Relaxed structures: TiZr2TaSi4

In TiZr2TaSi4, every Ti atom was replaced by V, Hf or W. Each began in the structure of TiZr2TaSi4, and the atoms and the lattice relaxed within its symmetry.

HfZr2TaSi4 (Pmmm), unstable to distortion according to a learned potential, relaxed in PBEsol (GPAW):
{"group": "Pmmm", "cell": {"a": 3.791, "b": 4.689, "c": 7.593}, "sites": [["Hf", "1d", 0.5, 0, 0.5], ["Si", "2q", 0, 0, 0.2541], ["Si", "2t", 0.5, 0.5, 0.2571], ["Ta", "1g", 0, 0.5, 0.5], ["Zr", "1b", 0.5, 0, 0], ["Zr", "1e", 0, 0.5, 0]]}
